Relaxed structures: ScTiPd2

One point defect at a time was put into ScTiPd2: Ti vacancy; Pd vacancy. The perfect cell has 32 atoms. Its lattice was held, and the atoms relaxed.

ScTiPd2 (P4/mmm), relaxed in r2SCAN:
{"group": "P4/mmm", "cell": {"a": 3.17, "c": 6.726}, "sites": [["Pd", "2h", 0.5, 0.5, 0.278], ["Sc", "1a", 0, 0, 0], ["Ti", "1b", 0, 0, 0.5]]}

ScTiPd2 (P4/mmm), relaxed in PBEsol:
{"group": "P4/mmm", "cell": {"a": 3.14, "c": 6.667}, "sites": [["Pd", "2h", 0.5, 0.5, 0.2729], ["Sc", "1a", 0, 0, 0], ["Ti", "1b", 0, 0, 0.5]]}

A neutral Ti vacancy in ScTiPd2 (P4/mmm), 32-atom cell, relaxed in r2SCAN:
{"group": "I4/mmm", "cell": {"a": 8.966, "c": 13.452}, "sites": [["Pd", "16n", 0, 0.2415, 0.3905], ["Pd", "16n", 0, 0.2636, 0.118], ["Sc", "4d", 0, 0.5, 0.25], ["Sc", "4e", 0, 0, 0.2395], ["Sc", "8f", 0.25, 0.25, 0.25], ["Ti", "2b", 0, 0, 0.5], ["Ti", "4c", 0, 0.5, 0], ["Ti", "8h", 0.241, 0.241, 0]]}

A neutral Ti vacancy in ScTiPd2 (P4/mmm), 32-atom cell, relaxed in PBEsol:
{"group": "I4/mmm", "cell": {"a": 8.882, "c": 13.334}, "sites": [["Pd", "16n", 0, 0.2439, 0.3894], ["Pd", "16n", 0, 0.2564, 0.1172], ["Sc", "4d", 0, 0.5, 0.25], ["Sc", "4e", 0, 0, 0.2422], ["Sc", "8f", 0.25, 0.25, 0.25], ["Ti", "2b", 0, 0, 0.5], ["Ti", "4c", 0, 0.5, 0], ["Ti", "8h", 0.2415, 0.2415, 0]]}

A neutral Pd vacancy in ScTiPd2 (P4/mmm), 32-atom cell, relaxed in r2SCAN:
{"group": "I4mm", "cell": {"a": 8.966, "c": 13.452}, "sites": [["Pd", "2a", 0, 0, 0.3535], ["Pd", "2a", 0, 0, 0.648], ["Pd", "2a", 0, 0, 0.8724], ["Pd", "4b", 0, 0.5, 0.1402], ["Pd", "4b", 0, 0.5, 0.364], ["Pd", "8c", 0.2456, 0.2456, 0.6371], ["Pd", "8c", 0.2473, 0.2473, 0.3584], ["Sc", "8d", 0, 0.249, 0.4996], ["Sc", "8d", 0, 0.2505, 0.0019], ["Ti", "8d", 0, 0.2436, 0.2445], ["Ti", "8d", 0, 0.2518, 0.7539]]}

A neutral Pd vacancy in ScTiPd2 (P4/mmm), 32-atom cell, relaxed in PBEsol:
{"group": "I4mm", "cell": {"a": 8.882, "c": 13.334}, "sites": [["Pd", "2a", 0, 0, 0.3633], ["Pd", "2a", 0, 0, 0.643], ["Pd", "2a", 0, 0, 0.8683], ["Pd", "4b", 0, 0.5, 0.137], ["Pd", "4b", 0, 0.5, 0.3637], ["Pd", "8c", 0.2429, 0.2429, 0.6358], ["Pd", "8c", 0.2486, 0.2486, 0.3621], ["Sc", "8d", 0, 0.2491, 0.0027], ["Sc", "8d", 0, 0.2502, 0.499], ["Ti", "8d", 0, 0.2399, 0.2439], ["Ti", "8d", 0, 0.2533, 0.7535]]}
